Crystal record: KHClF (Ima2)

This crystal was built from CsHF2 (I4/mcm) by replacing 50% of the F by Cl in an ordered pattern, then replacing Cs by K.

Method
The geometry is from PBEsol (GPAW, 600 eV cutoff) under symmetry constraints. Single-point runs followed with the hybrid HSE06 (VASP) and mBJ (VASP).

Computing times, on virtual CPUs of a shared Intel Xeon server
Method | k-points | One run
PBEsol (GPAW) | 5×5×5 | 2.3 min on 2 CPUs
mBJ (VASP) | 5×5×5 | not given
HSE06 (VASP) | 3×3×3 | not given
One run is the wall time to compute the 8-atom cell from scratch, at fixed geometry with those k-points, plus any analysis of its bands, orbitals and charges, which differs between methods.

Structure
The crystal is orthorhombic, Ima2 (No. 46), with a = 7.482 Å, b = 6.423 Å, c = 6.347 Å. Its sites are H 4b (1/4, 0.459, 0.291); Cl 4b (1/4, 0.634, 0.081); F 4b (1/4, 0.353, 0.413); K 4a (0, 0, 0.215).

Properties
Property | Method and value
Band gap (eV) | PBEsol gives 5.18, HSE06 gives 6.69, mBJ gives 9.00
Formation energy (eV/atom) | PBEsol gives −1.828
Volume per atom (Å³) | PBEsol gives 19.06
Harmonic-mean electron mass (m_e) | PBEsol gives 0.482

In PBEsol the gap is direct; the valence edge is mainly Cl p; the conduction edge is mainly Cl s and K s. The machine-learned potential PET-MAD-S 1.6 has no result, as it relaxes the parent to another structure.